Monoclinic Ba8P4SO from first principles

This crystal was derived from Ba4P2O (Cmce) by replacing 50% of the O by S in an ordered pattern.

Method
Structure relaxed by HSE06 in a DFT program. Relaxed separately: r2SCAN, the hybrid HISS+SOC and the machine-learned potential MACE-MPA-0.

Computing times, on virtual CPUs of a shared AMD EPYC server
Method | k-points | One run
HSE06 | 4×4×4 | 74 s on 6 CPUs
r2SCAN | 4×4×4 | 2.1 min on 1 CPU
r2SCAN+D3(BJ)-ATM | 4×4×4 | 85 s on 1 CPU
HISS+SOC | 2×2×2 | 2.7 min on 4 CPUs
MACE-MPA-0 | n/a | under 1 s on 1 CPU
One run is the wall time to compute the 14-atom cell from scratch, at fixed geometry with those k-points, plus any analysis of its bands, orbitals and charges, which differs between methods. Semilocal runs correct the energies, forces and stresses of HISS+SOC for a coarse k-mesh, and a single run's time leaves them out.

A machine-learned potential finds that this structure, once disturbed, distorts and gains at least 32 meV per atom. The formation energy's elemental references include orthorhombic P and the S8 molecule. HISS is a doubly range-separated hybrid on PBE, with exact exchange only at middle range.

Structure
data_Ba8P4SO
_symmetry_space_group_name_H-M 'C2/m'
_symmetry_Int_Tables_number 12
_cell_length_a 16.405
_cell_length_b 7.417
_cell_length_c 7.996
_cell_angle_alpha 90
_cell_angle_beta 90.63
_cell_angle_gamma 90
loop_
_atom_site_label
_atom_site_fract_x
_atom_site_fract_y
_atom_site_fract_z
S1 0 0.5 0.5
O1 0 0 0
P1 0.3654 0 0.0243
P2 0.1335 0 0.5294
Ba1 0.0288 0.237 0.2322
Ba2 0.3156 0 0.4052
Ba3 0.8188 0 0.0959

Stability
At 0 K, HSE06 finds it unstable, with imaginary vibration at the zone centre (down to 48i cm⁻¹).

Properties
Property | Method and value
Band gap (eV) | HSE06 gives 1.70, r2SCAN gives 1.46, HISS+SOC gives 1.95
Formation energy (eV/atom) | HSE06 gives −1.435, r2SCAN gives −1.546, MACE-MPA-0 gives −1.274
Volume per atom (Å³) | HSE06 gives 34.74, r2SCAN gives 34.96, HISS+SOC gives 34.58, MACE-MPA-0 gives 35.27
Harmonic-mean electron mass (m_e) | HISS+SOC gives 0.270
Harmonic-mean hole mass (m_e) | HISS+SOC gives 0.77